Computed properties of Ba2Zn3 (Immm)

This crystal was derived from Ca2Zn3 (Immm) by replacing Ca by Ba.

We optimised the atoms and lattice with plane-wave r2SCAN in our DFT code, keeping the symmetry. For comparison we relaxed it with PBEsol (our DFT code).

Computing times, on virtual CPUs of a shared AMD EPYC server
Method | k-points | One run
r2SCAN (our DFT code) | 10×10×10 | 2.3 min on 1 CPU
PBEsol (our DFT code) | 10×10×10 | 95 s on 1 CPU
mBEEF (VASP) | 10×10×10 | not given
r2SCAN+D4 (VASP) | 10×10×10 | not given
HSE06 (our DFT code) | 8×8×8 | 56 s on 8 CPUs
One run is the wall time to compute the 5-atom cell from scratch, at fixed geometry with those k-points, plus any analysis of its bands, orbitals and charges, which differs between methods.

The plasma energy is the unscreened one, from the bands' slopes on the Fermi surface, which was sampled on a fine grid of its own, and not on the k-mesh. It is not the plasmon's energy, which is shifted by transitions between bands. Among metals that have been measured, Drude fits to optical data mostly come within 10% of such values for simple and noble metals. They are up to about 40% lower for transition metals and their compounds, and lower still for strongly correlated ones. The mean over directions is a root mean square. The product ρλ of resistivity and mean free path follows from the Fermi surface alone, which was sampled on a fine grid of its own, and not on the k-mesh. It assumes one mean free path λ for all electrons, and gives neither ρ nor λ by itself. The smaller it is, the less resistivity a thin film's or wire's surfaces add. As a guide to real films it is rough: among metals that have been measured, fits to resistivity against thickness match it for some, and are larger for most, at times tenfold. The mean over directions is a harmonic one.

The crystal is orthorhombic (Immm). Its primitive cell in extended XYZ format, in Å:
5
Lattice="-2.2427 3.1748 5.2366 2.2427 -3.1748 5.2366 2.2427 3.1748 -5.2366" pbc="T T T"
Ba 0 0 3.398
Ba 0 0 7.075
Zn 2.243 0 0
Zn 0 1.26 0
Zn 0 5.089 0

Property | Method and value
Formation energy (eV/atom) | r2SCAN gives −0.212, PBEsol gives −0.175
Volume per atom (Å³) | r2SCAN gives 29.83, PBEsol gives 27.93
Drude plasma energy (mean over directions), in eV | r2SCAN gives 3.28, PBEsol gives 3.51
Resistivity times mean free path, ρλ (mean over directions), in 10⁻¹⁶ Ω m² | r2SCAN gives 23.1, PBEsol gives 20.7

It has no band gap in r2SCAN, and the states at the Fermi level are mainly Zn p and Ba d. It has none in HSE06 either. Local-orbital LDA in the program SIESTA disagrees on the volume per atom, giving 25.69 Å³.

At 0 K, PBEsol finds an imaginary vibration in a supercell of 320 atoms, which may only come from too few k-points.